Relaxed structures: RbNaPtF6

One point defect at a time was put into RbNaPtF6: Na interstitial; Rb interstitial; Ar interstitial. The perfect cell has 27 atoms. Its lattice was held, and the atoms relaxed.

A neutral Na interstitial in RbNaPtF6 (P312), 27-atom cell, spin-polarized, relaxed in r2SCAN (VASP):
{"group": "R32", "cell": {"a": 9.821, "c": 17.731}, "sites": [["F", "18f", 0.081, 0.5228, 0.3957], ["F", "18f", 0.0902, 0.519, 0.0632], ["F", "18f", 0.1014, 0.2265, 0.0623], ["Na", "3a", 0, 0, 0], ["Na", "9d", 0, 0.6566, 0], ["Pt", "9d", 0, 0.325, 0], ["Rb", "3b", 0, 0, 0.5], ["Rb", "6c", 0, 0, 0.1811]]}

A neutral Na interstitial in RbNaPtF6 (P312), 27-atom cell, spin-polarized, relaxed in PBEsol (VASP):
{"group": "R32", "cell": {"a": 9.927, "c": 17.441}, "sites": [["F", "18f", 0.0794, 0.5208, 0.8963], ["F", "18f", 0.0897, 0.5157, 0.5639], ["F", "18f", 0.0995, 0.2264, 0.5634], ["Na", "3b", 0, 0, 0.5], ["Na", "9e", 0, 0.6555, 0.5], ["Pt", "9e", 0, 0.3237, 0.5], ["Rb", "3a", 0, 0, 0], ["Rb", "6c", 0, 0, 0.3164]]}

A neutral Rb interstitial in RbNaPtF6 (P312), 27-atom cell, spin-polarized, relaxed in r2SCAN (VASP):
{"group": "R32", "cell": {"a": 9.821, "c": 17.731}, "sites": [["F", "18f", 0.0693, 0.8409, 0.2386], ["F", "18f", 0.0899, 0.5677, 0.2269], ["F", "18f", 0.1012, 0.8794, 0.8923], ["Na", "3b", 0, 0, 0.5], ["Na", "6c", 0, 0, 0.1833], ["Pt", "9e", 0, 0.6563, 0.5], ["Rb", "3a", 0, 0, 0], ["Rb", "9d", 0, 0.3564, 0]]}

A neutral Rb interstitial in RbNaPtF6 (P312), 27-atom cell, spin-polarized, relaxed in PBEsol (VASP):
{"group": "R32", "cell": {"a": 9.927, "c": 17.441}, "sites": [["F", "18f", 0.0709, 0.8396, 0.7392], ["F", "18f", 0.0889, 0.5679, 0.7276], ["F", "18f", 0.0984, 0.8755, 0.3932], ["Na", "3a", 0, 0, 0], ["Na", "6c", 0, 0, 0.3146], ["Pt", "9d", 0, 0.6575, 0], ["Rb", "3b", 0, 0, 0.5], ["Rb", "9e", 0, 0.3548, 0.5]]}

A neutral Ar interstitial in RbNaPtF6 (P312), 27-atom cell, relaxed in r2SCAN (VASP):
{"group": "R32", "cell": {"a": 9.821, "c": 17.731}, "sites": [["Ar", "3a", 0, 0, 0], ["F", "18f", 0.083, 0.8537, 0.5645], ["F", "18f", 0.089, 0.568, 0.5625], ["F", "18f", 0.0928, 0.8619, 0.2247], ["Na", "3b", 0, 0, 0.5], ["Na", "6c", 0, 0, 0.1625], ["Pt", "9e", 0, 0.6668, 0.5], ["Rb", "9d", 0, 0.3461, 0]]}

A neutral Ar interstitial in RbNaPtF6 (P312), 27-atom cell, relaxed in PBEsol (VASP):
{"group": "R32", "cell": {"a": 9.927, "c": 17.441}, "sites": [["Ar", "3b", 0, 0, 0.5], ["F", "18f", 0.0858, 0.8535, 0.0641], ["F", "18f", 0.0904, 0.8562, 0.7281], ["F", "18f", 0.0911, 0.5707, 0.0621], ["Na", "3a", 0, 0, 0], ["Na", "6c", 0, 0, 0.333], ["Pt", "9d", 0, 0.667, 0], ["Rb", "9e", 0, 0.3418, 0.5]]}
